Ca2PbV2O8 (R3m)

The starting structure is Materials Project mp-1227801.

VASP relaxed the atoms and the lattice in PBE+U, with PBE PAW potentials (O, Ca_pv, V_pv, Pb_d), a 520 eV cutoff, Gaussian smearing of 0.05 eV, U = 3.25 eV on V d and 5×5×5 k-points along the computed cell's own vectors. r2SCAN was run once at that geometry, with no U, from the same starting spins. The spins are collinear and spin–orbit coupling is left out, so no moment has an orbital part. An atom's moment is the part within a sphere round it, so the atoms' moments needn't add up to the cell's.

Computing times, on virtual CPUs of a shared Intel Xeon server
Method | k-points | Work | Runs | Total CPU time
PBE+U (VASP) | 5×5×5 | 1 cell of 13 atoms, relaxed | 5 | 2.3 h
r2SCAN (VASP) | 5×5×5 | 1 cell of 13 atoms, fixed geometry | 1 | 18 min
A total includes any relaxation, mostly from another method's geometry, and further runs for band edges, spin states, other properties or references, whose cells and meshes can differ.

A machine-learned potential finds that the relaxed structure, once disturbed, distorts and gains about 18 meV per atom or more. The PBE+U formation energy is against the pure elements, each relaxed by the same method but with no U on V. It includes the fitted corrections of Wang et al. (2021) that the Materials Project uses: −0.687 eV for each O and −1.700 eV for each V. In a test on known compounds, such values lay typically 0.05 eV per atom from measured enthalpies, and over 0.18 in one case of ten. It doesn't show whether the crystal is stable against other compounds.

Net spin moment of the 13-atom cell: PBE+U gives 0.00 μB, r2SCAN gives 0.01 μB
Formation energy: PBE+U gives −2.655 eV/atom
Volume: PBE+U gives 14.08 Å³ per atom

In PBE+U the state given has no atom with a moment of 0.1 μB or more, and a gap at the computed k-points. Its spins started with sizes of 3 μB on V. The crystal was first relaxed from a start with parallel spins, and two other patterns of signs were then tried at that geometry. Both ended with much the same moments as the first. An order that wasn't tried may lie lower. The relaxation kept the symmetry of the atoms and their starting spins. Any distortions of under 0.02 Å were then averaged out.

The crystal is trigonal (R3m). Its 13-atom cell in extended XYZ format, in Å:
13
Lattice="2.8623 4.9576 0 -2.8623 4.9576 0 0 -3.305 6.4496" pbc="T T T"
O 1.439 2.474 4.547
O -1.439 2.474 4.547
O 0 4.967 4.547
O -1.449 4.142 1.872
O 1.449 4.142 1.872
O 0 1.632 1.872
O 0 0 6.112
O 0 6.61 0.397
Ca 0 6.61 2.69
Ca 0 6.61 6.445
V 0 3.305 1.353
V 0 3.305 5.13
Pb 0 0 3.764

Spin moments in μB, in the same order of atoms:
PBE+U: 0.00 0.00 0.00 0.00 0.00 0.00 0.00 0.00 0.00 0.00 0.00 0.00 0.00
r2SCAN: 0.00 0.00 0.00 0.00 0.00 0.00 0.00 0.00 0.00 0.00 0.00 0.00 0.00